Relaxed structures: Ni3Sn2S2

Biaxial strain was applied to Ni3Sn2S2 in the (10-10) plane. Positive strain is tensile. The atoms and the rest of the lattice relaxed, so that the only stress is the imposed one.

Ni3Sn2S2 (R-3m), -1% biaxial strain in the (10-10) plane, relaxed in PBEsol (VASP):
{"group": "C2/m", "cell": {"a": 9.166, "b": 5.366, "c": 5.342, "beta": 123.54}, "sites": [["Ni", "2b", 0, 0.5, 0], ["Ni", "4f", 0.25, 0.25, 0.5], ["S", "4i", 0.2193, 0, 0.7843], ["Sn", "2a", 0, 0, 0], ["Sn", "2d", 0, 0.5, 0.5]]}

Ni3Sn2S2 (R-3m), -0.5% biaxial strain in the (10-10) plane, relaxed in PBEsol (VASP):
{"group": "C2/m", "cell": {"a": 9.202, "b": 5.393, "c": 5.349, "beta": 124.0}, "sites": [["Ni", "2b", 0, 0.5, 0], ["Ni", "4f", 0.25, 0.25, 0.5], ["S", "4i", 0.219, 0, 0.7828], ["Sn", "2a", 0, 0, 0], ["Sn", "2d", 0, 0.5, 0.5]]}

Ni3Sn2S2 (R-3m), +0.5% biaxial strain in the (10-10) plane, relaxed in PBEsol (VASP):
{"group": "C2/m", "cell": {"a": 9.277, "b": 5.447, "c": 5.363, "beta": 124.89}, "sites": [["Ni", "2b", 0, 0.5, 0], ["Ni", "4f", 0.25, 0.25, 0.5], ["S", "4i", 0.2185, 0, 0.7798], ["Sn", "2a", 0, 0, 0], ["Sn", "2d", 0, 0.5, 0.5]]}

Ni3Sn2S2 (R-3m), +1% biaxial strain in the (10-10) plane, relaxed in PBEsol (VASP):
{"group": "C2/m", "cell": {"a": 9.298, "b": 5.474, "c": 5.37, "beta": 125.17}, "sites": [["Ni", "2b", 0, 0.5, 0], ["Ni", "4e", 0.25, 0.25, 0], ["S", "4i", 0.2183, 0, 0.6582], ["Sn", "2a", 0, 0, 0], ["Sn", "2d", 0, 0.5, 0.5]]}

Ni3Sn2S2 (R-3m), +1% biaxial strain in the (10-10) plane, other dimensions held, relaxed in PBEsol (VASP):
{"group": "C2/m", "cell": {"a": 9.321, "b": 5.474, "c": 5.391, "beta": 124.9}, "sites": [["Ni", "2b", 0, 0.5, 0], ["Ni", "4f", 0.25, 0.25, 0.5], ["S", "4i", 0.2193, 0, 0.7787], ["Sn", "2a", 0, 0, 0], ["Sn", "2d", 0, 0.5, 0.5]]}
